Computed properties of ScRhAs (P-62m)

The starting structure is a calculated one from the Open Quantum Materials Database.

How was it computed?
Our DFT code relaxed the cell in r2SCAN, with our DFT code's soft PAW datasets, plane waves to 500 eV, Gaussian smearing of 0.1 eV. That geometry also served for the hybrid HSE06 (our DFT code). A copy was also relaxed with PBEsol (our DFT code).

Computing times, on virtual CPUs of a shared AMD EPYC server
Method | k-points | One run
r2SCAN (our DFT code) | 6×6×9 | 76 s on 1 CPU
r2SCAN (VASP) | 6×6×9 | not given
PBEsol (our DFT code) | 6×6×9 | 46 s on 1 CPU
MS0 (VASP) | 6×6×9 | not given
r2SCAN+SOC (our DFT code) | 6×6×9 | 64 s on 2 CPUs
HSE06 (our DFT code) | 6×6×9 | 63 s on 8 CPUs
HSE03 (our DFT code) | 6×6×9 | 59 s on 8 CPUs
One run is the wall time to compute the 9-atom cell from scratch, at fixed geometry with those k-points, plus any analysis of its bands, orbitals and charges, which differs between methods.

HSE06 tends to make a metal's bands too wide and its moments too large, so a GGA is often nearer to measurement. The density of states is a broadened average over interpolated bands, and can be 20% or more from the value at the Fermi level itself.

What does the calculation predict?
Property | Method and value
Formation energy (eV/atom) | r2SCAN gives −1.228, PBEsol gives −1.161
Volume per atom (Å³) | r2SCAN gives 16.33, PBEsol gives 15.97
Bulk modulus (GPa) | PBEsol gives 163
Density of states at E_F (states/eV per atom) | r2SCAN gives 0.70, HSE06 gives 0.49, PBEsol gives 0.75
Shear modulus (GPa) | PBEsol gives 69

It has no band gap in r2SCAN, and the states at the Fermi level are mainly Rh d and Sc d. It has none in HSE06 or HSE03 either.

What is known of its stability?
At 0 K, PBEsol finds no imaginary vibration at the zone centre, though the machine-learned potential MACE-MPA-0 finds it unstable, with imaginary vibration in a supercell of 72 atoms (down to 41i cm⁻¹).

Where are the atoms?
The crystal is hexagonal (P-62m). Its primitive cell in JSON:
{"lattice_angstrom": [[6.5991, 0.0, 0.0], [-3.2996, 5.715, 0.0], [0.0, 0.0, 3.8972]], "species": ["Sc", "Sc", "Sc", "As", "As", "As", "Rh", "Rh", "Rh"], "fractional": [[0.4192, 0.0, 0.0], [0.5808, 0.5808, 0.0], [0.0, 0.4192, 0.0], [0.0, 0.0, 0.0], [0.3333, 0.6667, 0.5], [0.6667, 0.3333, 0.5], [0.7524, 0.0, 0.5], [0.2476, 0.2476, 0.5], [0.0, 0.7524, 0.5]]}